Relaxed structures: LaLuNb2O8

In LaLuNb2O8, one O atom in 16 (site 1 of 4) was replaced by F or Cl. All runs used one cell of 24 atoms, in which the atoms and the lattice relaxed.

LaLuNb2O8 (P2), relaxed in HSE06:
{"group": "P2", "cell": {"a": 5.164, "b": 5.571, "c": 5.36, "beta": 95.96}, "sites": [["La", "1b", 0, 0.2372, 0.5], ["Lu", "1a", 0, 0.7634, 0], ["Nb", "1c", 0.5, 0.3072, 0], ["Nb", "1d", 0.5, 0.6944, 0.5], ["O", "2e", 0.2554, 0.087, 0.8661], ["O", "2e", 0.2555, 0.8994, 0.3427], ["O", "2e", 0.2662, 0.5715, 0.7443], ["O", "2e", 0.2775, 0.441, 0.2373]]}

LaLuNb2O8 (P2), relaxed in r2SCAN+D3(BJ):
{"group": "P2", "cell": {"a": 5.156, "b": 5.524, "c": 5.366, "beta": 95.8}, "sites": [["La", "1b", 0, 0.2378, 0.5], ["Lu", "1a", 0, 0.7606, 0], ["Nb", "1c", 0.5, 0.3033, 0], ["Nb", "1d", 0.5, 0.6991, 0.5], ["O", "2e", 0.2556, 0.0791, 0.8632], ["O", "2e", 0.2558, 0.9056, 0.3382], ["O", "2e", 0.2649, 0.5697, 0.7399], ["O", "2e", 0.2719, 0.4453, 0.2296]]}

F substituting for O (site 1 of 4) in LaLuNb2O8 (P2), 1 in 16, spin-polarized, relaxed in HSE06 (doubtful: the cells may differ in a second way, such as a distortion that only some of them made, so their differences needn't come from the stated change):
24
Lattice="4.7328 -0.0092 5.5354 -5.4575 5.5271 0.1552 -5.072 -5.1613 -0.161" pbc="T T T"
Lu -5.373 -0.978 0.074
Nb -2.844 1.775 0.079
Lu -5.643 4.408 0.223
O -3.813 -2.544 0.829
O -1.775 0.252 1.03
O -6.998 0.498 0.998
O -4.136 2.775 1.039
O -1.438 -2.337 1.488
O -1.715 3.065 1.661
O 1.005 -0.313 1.851
O -4.316 -0.235 1.933
Nb -2.757 -1.195 2.35
Nb -3.018 4.174 2.594
La -5.536 1.579 2.797
La -0.31 1.418 2.855
O -3.505 -2.416 3.631
O -1.699 -0.425 3.679
O -3.969 3.107 3.806
O -1.967 5.067 3.845
F -1.224 -3.023 4.695
O -1.673 2.473 4.711
O 0.709 0.474 4.793
O -4.387 0.658 4.762
Nb -3.227 1.88 5.572

F substituting for O (site 1 of 4) in LaLuNb2O8 (P2), 1 in 16, spin-polarized, relaxed in r2SCAN (doubtful: the cells may differ in a second way, such as a distortion that only some of them made, so their differences needn't come from the stated change):
24
Lattice="4.7458 -0.0057 5.5328 -5.4567 5.5166 0.1451 -5.0899 -5.1696 -0.1607" pbc="T T T"
Lu -5.394 -0.994 0.062
Nb -2.842 1.752 0.061
Lu -5.638 4.392 0.205
O -3.838 -2.567 0.832
O -1.758 0.275 1.009
O -7.002 0.473 0.984
O -4.151 2.745 1.017
O -1.442 -2.337 1.472
O -1.718 3.047 1.638
O 0.995 -0.327 1.846
O -4.346 -0.244 1.923
Nb -2.767 -1.191 2.347
Nb -3.009 4.167 2.591
La -5.553 1.576 2.786
La -0.299 1.427 2.85
O -3.49 -2.408 3.684
O -1.673 -0.411 3.691
O -3.978 3.096 3.814
O -1.977 5.082 3.858
F -1.218 -3.018 4.693
O -4.395 0.621 4.745
O -1.649 2.482 4.68
O 0.735 0.451 4.805
Nb -3.227 1.869 5.545

F substituting for O (site 1 of 4) in LaLuNb2O8 (P2), 1 in 16, spin-polarized, relaxed in r2SCAN+D3(BJ) (doubtful: the cells may differ in a second way, such as a distortion that only some of them made, so their differences needn't come from the stated change):
24
Lattice="4.7383 -0.0084 5.5169 -5.4418 5.5005 0.1365 -5.0737 -5.1519 -0.1648" pbc="T T T"
Lu -5.373 -0.993 0.052
Nb -2.832 1.747 0.06
Lu -5.616 4.376 0.19
O -3.833 -2.564 0.834
O -1.749 0.268 1.006
O -6.977 0.468 0.971
O -4.141 2.739 1.015
O -1.44 -2.332 1.46
O -1.713 3.033 1.631
O 0.998 -0.323 1.836
O -4.33 -0.237 1.906
Nb -2.756 -1.182 2.335
Nb -2.999 4.156 2.581
La -0.292 1.424 2.836
La -5.535 1.575 2.768
O -3.481 -2.394 3.668
O -1.665 -0.41 3.678
O -3.975 3.095 3.81
O -1.969 5.073 3.845
O -1.637 2.475 4.65
F -1.206 -3.013 4.672
O -4.371 0.611 4.714
O 0.747 0.441 4.777
Nb -3.213 1.861 5.519

Cl substituting for O (site 1 of 4) in LaLuNb2O8 (P2), 1 in 16, spin-polarized, relaxed in HSE06 (doubtful: the cells may differ in a second way, such as a distortion that only some of them made, so their differences needn't come from the stated change):
24
Lattice="4.6663 0.4985 5.7249 -5.2728 5.5787 0.5679 -5.3123 -5.6123 -0.4174" pbc="T T T"
Lu -5.581 -0.968 0.218
O -3.819 -2.946 0.721
Lu -5.545 4.411 0.687
O -6.825 0.601 0.976
O -4.139 2.568 1.004
O -1.868 0.17 1.067
O -1.335 -2.203 1.802
O -6.802 -2.082 1.901
O -4.313 -0.364 1.899
Nb -2.732 -1.198 2.541
O -4.113 5.184 2.613
La -0.149 1.464 2.768
La -5.458 1.425 2.969
O -3.8 -2.58 3.467
Nb -2.698 4.297 3.498
O -1.988 -0.102 3.823
O -7.145 0.082 3.996
O -3.966 2.904 4.014
O 0.518 0.663 4.844
Cl -1.398 -2.807 4.883
O -4.579 0.701 5.206
O -1.985 3.344 5.218
Nb 1.622 2.049 5.707
Nb -3.474 2.121 5.815

Cl substituting for O (site 1 of 4) in LaLuNb2O8 (P2), 1 in 16, spin-polarized, relaxed in PBEsol (doubtful: the cells may differ in a second way, such as a distortion that only some of them made, so their differences needn't come from the stated change):
24
Lattice="4.6385 0.4118 5.6104 -5.2762 5.5253 0.5058 -5.2739 -5.5221 -0.3375" pbc="T T T"
Lu -5.628 -0.953 0.184
Lu -5.478 4.346 0.621
O -3.783 -2.812 0.833
O -1.808 0.211 1.046
O -6.827 0.592 1.038
O -4.119 2.508 1.012
O -1.306 -2.223 1.715
O -6.821 -2.071 1.826
O -4.311 -0.331 1.834
O 1.112 -0.385 1.949
Nb -2.771 -1.277 2.449
La -0.277 1.417 2.721
La -5.429 1.405 2.924
Nb -2.744 4.251 3.357
O -3.786 -2.546 3.598
O -1.952 -0.127 3.765
O -7.143 0.075 3.997
O -4.053 2.973 3.998
O 0.538 0.536 4.743
Cl -1.371 -2.872 4.813
O -1.897 3.154 5
O -4.525 0.665 5.099
Nb 1.613 1.875 5.59
Nb -3.448 2.093 5.736

Cl substituting for O (site 1 of 4) in LaLuNb2O8 (P2), 1 in 16, spin-polarized, relaxed in r2SCAN (doubtful: the cells may differ in a second way, such as a distortion that only some of them made, so their differences needn't come from the stated change):
24
Lattice="4.6769 0.439 5.7006 -5.278 5.5618 0.5034 -5.3059 -5.5838 -0.3748" pbc="T T T"
Lu -5.588 -0.97 0.196
Lu -5.519 4.382 0.624
O -3.793 -2.885 0.763
O -6.823 0.59 0.983
O -4.129 2.548 0.997
O -1.853 0.162 1.054
O -1.315 -2.221 1.777
O -6.818 -2.075 1.853
O -4.315 -0.371 1.871
O 1.136 -0.395 2
Nb -2.745 -1.241 2.517
La -0.206 1.452 2.763
La -5.453 1.404 2.94
Nb -2.728 4.28 3.416
O -3.797 -2.593 3.509
O -1.983 -0.124 3.818
O -7.165 0.066 4.005
O -4.005 2.931 3.998
O 0.548 0.573 4.806
Cl -1.37 -2.856 4.876
O -1.905 3.224 5.096
O -4.545 0.652 5.152
Nb 1.645 1.955 5.672
Nb -3.436 2.079 5.768

Cl substituting for O (site 1 of 4) in LaLuNb2O8 (P2), 1 in 16, spin-polarized, relaxed in r2SCAN+D3(BJ) (doubtful: the cells may differ in a second way, such as a distortion that only some of them made, so their differences needn't come from the stated change):
24
Lattice="4.6745 0.4022 5.6693 -5.268 5.5315 0.4612 -5.2847 -5.5416 -0.3552" pbc="T T T"
Lu -5.567 -0.97 0.178
Lu -5.491 4.351 0.577
O -3.775 -2.845 0.774
O -6.808 0.58 0.981
O -4.118 2.533 0.995
O -1.838 0.161 1.053
O -1.312 -2.225 1.749
O -6.815 -2.072 1.807
O -4.3 -0.367 1.852
O 1.126 -0.386 1.968
Nb -2.74 -1.249 2.494
La -0.231 1.448 2.759
La -5.434 1.395 2.907
Nb -2.74 4.255 3.348
O -3.781 -2.578 3.516
O -1.964 -0.139 3.801
O -4.016 2.944 3.975
O -1.86 5.592 4.336
Cl -1.346 -2.881 4.848
O 0.575 0.526 4.766
O -1.852 3.131 4.996
O -4.498 0.624 5.086
Nb 1.658 1.904 5.64
Nb -3.397 2.046 5.716
